Relaxed structures: CaV2O5

In CaV2O5, one V atom in 8 was replaced by Ce, Gd or Er. All runs used one cell of 32 atoms, in which the atoms and the lattice relaxed.

CaV2O5 (Pmmn), spin-polarized, relaxed in PBEsol:
{"group": "Pmmn", "origin": 2, "cell": {"a": 3.556, "b": 11.273, "c": 4.883}, "sites": [["Ca", "2a", 0.25, 0.25, 0.8499], ["O", "2b", 0.25, 0.75, 0.4572], ["O", "4e", 0.25, 0.0735, 0.5303], ["O", "4e", 0.25, 0.6241, 0.945], ["V", "4e", 0.25, 0.5972, 0.6119]]}

Ce substituting for V in CaV2O5 (Pmmn), 1 in 8, spin-polarized, relaxed in PBEsol:
32
Lattice="-3.6172 -0.1993 4.8693 -3.6172 0.1993 -4.8693 3.6172 -11.3052 0.4512" pbc="T T T"
Ca -1.809 -5.523 -3.766
V -1.809 -9.439 -2.69
V -1.809 -1.682 -2.748
O -3.553 -5.557 -2.276
O -0.064 -5.557 -2.276
O -1.809 -3.628 -2.33
O -1.809 -7.543 -2.165
O -3.588 -2.015 -2.178
O 0.002 -9.173 -2.048
V -0.004 -7.287 -1.545
V -3.561 -3.846 -1.517
V -0.057 -3.846 -1.517
Ca -0.011 -11.172 -0.517
O -1.809 -1.246 -0.395
O -3.633 -7.018 0.096
O 0.016 -7.018 0.096
O -3.296 -4.001 0.143
O -0.321 -4.001 0.143
O -1.809 -9.9 0.533
O 1.809 -9.773 0.537
O -5.426 -1.65 0.489
Ca -1.809 -5.784 1.164
Ce -1.809 -2.163 1.393
V -1.809 -9.634 2.174
O -1.809 -7.709 2.667
O -3.646 -2.214 2.692
O 1.809 -11.374 2.839
O -0.002 -9.372 2.821
O -1.809 -11.297 2.88
O -1.809 -4.017 2.882
V 0.004 -7.486 3.324
Ca 0.011 -11.371 4.352

Ce substituting for V in CaV2O5 (Pmmn), 1 in 8, spin-polarized, relaxed in r2SCAN:
32
Lattice="-3.6338 -0.1979 4.94 -3.6338 0.1979 -4.94 3.6338 -11.3239 0.4537" pbc="T T T"
Ca -1.817 -5.569 -3.793
V -1.817 -1.704 -2.9
V -1.817 -9.446 -2.725
O -1.817 -3.646 -2.406
O -1.817 -7.54 -2.217
O -3.585 -1.999 -2.217
O -1.817 -11.188 -2.032
O 0.004 -9.204 -2.045
V -0.002 -7.31 -1.559
V -3.565 -3.837 -1.543
V -0.068 -3.837 -1.543
Ca -0.003 -11.192 -0.523
O -1.817 -1.226 -0.277
O -3.648 -7.037 0.073
O 0.014 -7.037 0.073
O -3.323 -4.013 0.105
O -0.311 -4.013 0.105
O -5.451 -1.649 0.413
O -1.817 -9.912 0.573
O 1.817 -9.781 0.576
Ca -1.817 -5.797 1.193
Ce -1.817 -2.134 1.459
V -1.817 -9.651 2.208
O -3.684 -5.769 2.621
O 0.05 -5.769 2.621
O -1.817 -7.718 2.69
O -3.682 -2.197 2.723
O -1.817 -11.346 2.944
O -0.004 -9.402 2.895
O -1.817 -4.01 2.878
V 0.002 -7.508 3.38
Ca 0.003 -11.39 4.417

Ce substituting for V in CaV2O5 (Pmmn), 1 in 8, spin-polarized, relaxed in HSE06:
32
Lattice="-3.6316 -0.2103 5.0079 -3.6316 0.2103 -5.0079 3.6316 -11.3158 0.4892" pbc="T T T"
Ca -1.816 -5.584 -3.814
V -1.816 -1.706 -2.962
V -1.816 -9.435 -2.697
O -1.816 -3.647 -2.457
O -1.816 -7.526 -2.22
O -3.577 -1.985 -2.246
O -1.816 -11.171 -1.973
O 0.008 -9.194 -2.018
O 1.816 -11.154 -1.945
V 0.005 -7.293 -1.581
V -3.561 -3.828 -1.592
V -0.07 -3.828 -1.592
Ca 0.003 -11.185 -0.488
O -1.816 -1.209 -0.17
O -3.656 -7.002 0.031
O 0.024 -7.002 0.031
O -3.328 -4.004 0.034
O -0.304 -4.004 0.034
O -5.447 -1.65 0.441
O -1.816 -9.946 0.686
O 1.816 -9.792 0.689
Ca -1.816 -5.795 1.211
Ce -1.816 -2.095 1.525
V -1.816 -9.668 2.301
O -3.667 -5.779 2.638
O 0.035 -5.779 2.638
O -1.816 -7.727 2.729
O -3.687 -2.196 2.762
O -1.816 -3.989 2.865
O -0.008 -9.404 2.99
V -0.005 -7.503 3.427
Ca -0.003 -11.395 4.52

Gd substituting for V in CaV2O5 (Pmmn), 1 in 8, spin-polarized, relaxed in PBEsol:
32
Lattice="-3.614 -0.1816 4.8012 -3.614 0.1816 -4.8012 3.614 -11.3118 0.4131" pbc="T T T"
Ca -1.807 -5.504 -3.758
V -1.807 -9.463 -2.686
V -1.807 -1.691 -2.646
O -1.807 -3.646 -2.275
O -1.807 -7.557 -2.16
O -3.531 -5.554 -2.244
O -0.083 -5.554 -2.244
O -3.617 -2.057 -2.163
O 0.001 -9.175 -2.073
V -0.012 -7.294 -1.542
V -3.575 -3.841 -1.501
V -0.039 -3.841 -1.501
Ca -0.016 -11.23 -0.532
O -1.807 -1.264 -0.525
O -3.623 -7.032 0.099
O 0.009 -7.032 0.099
O -3.293 -4.017 0.152
O -0.321 -4.017 0.152
O -1.807 -9.862 0.456
O 1.807 -9.773 0.478
O -5.421 -1.608 0.512
Ca -1.807 -5.781 1.14
Gd -1.807 -2.17 1.343
V -1.807 -9.611 2.097
O -1.807 -7.683 2.62
O -3.611 -2.238 2.638
O 1.807 -11.378 2.728
O -0.001 -9.357 2.728
O -1.807 -11.251 2.766
O -1.807 -4.061 2.947
V 0.012 -7.476 3.259
Ca 0.016 -11.412 4.269
